Computed properties of RbScO2 (I-42d)

This crystal was built from RbAlO2 (I-42d) by replacing Al by Sc.

Structure relaxed by HSE06 in the program VASP. Also run on that structure: G0W0@HSE06 (VASP). Relaxed separately: r2SCAN (VASP).

Computing times, on virtual CPUs of a shared Intel Xeon server
Method | k-points | One run
HSE06 (VASP) | 4×4×4 | 20 min on 16 CPUs
r2SCAN (VASP) | 7×7×7 | 8.6 min on 1 CPU
SCAN (VASP) | 7×7×7 | 8.2 min on 1 CPU
HSEsol (VASP) | 3×3×3 | 2.7 min on 12 CPUs
G0W0@HSE06 (VASP) | 3×3×3 | 24 min on 16 CPUs
evGW0@PBEsol (VASP) | 3×3×3 | 9 min on 16 CPUs
One run is the wall time to compute the 8-atom cell from scratch, at fixed geometry with those k-points, plus any analysis of its bands, orbitals and charges, which differs between methods. Semilocal runs correct the energies, forces and stresses of HSE06 (VASP) and HSEsol (VASP) for a coarse k-mesh, and a single run's time leaves them out.

The G0W0@HSE06 gap is rough, as its basis and k-mesh aren't fully converged.

The crystal is tetragonal (I-42d). Its primitive cell in POSCAR format:
RbScO2
1.0
-2.9873 2.9873 4.3251
2.9873 -2.9873 4.3251
2.9873 2.9873 -4.3251
O Sc Rb
4 2 2
Direct
0.375 0.503 0.628
0.497 0.125 0.872
0.875 0.747 0.372
0.253 0.625 0.128
0.5 0.5 0
0.25 0.75 0.5
0 0 0
0.75 0.25 0.5

Rb has 4 O at 2.92 Å; Sc has 4 O at 1.98 Å.

Band gap (eV): HSE06 gives 4.99, G0W0@HSE06 gives 5.71, r2SCAN gives 4.18
Formation energy (eV/atom): HSE06 gives −2.816, r2SCAN gives −2.938
Volume per atom (Å³): HSE06 gives 19.30, r2SCAN gives 19.13
Harmonic-mean electron mass (m_e): r2SCAN gives 0.459
Harmonic-mean hole mass (m_e): r2SCAN gives 2.03

In HSE06 the gap is direct; the valence edge is mainly O p. The self-consistent evGW0@PBEsol in the program VASP gives a band gap of 5.31 eV.

A sample of this composition has been made, with a cell that fits R-3m (Hoppe et al., 1965).

At 0 K, PBEsol in the program VASP finds a vibration that is very soft or unstable.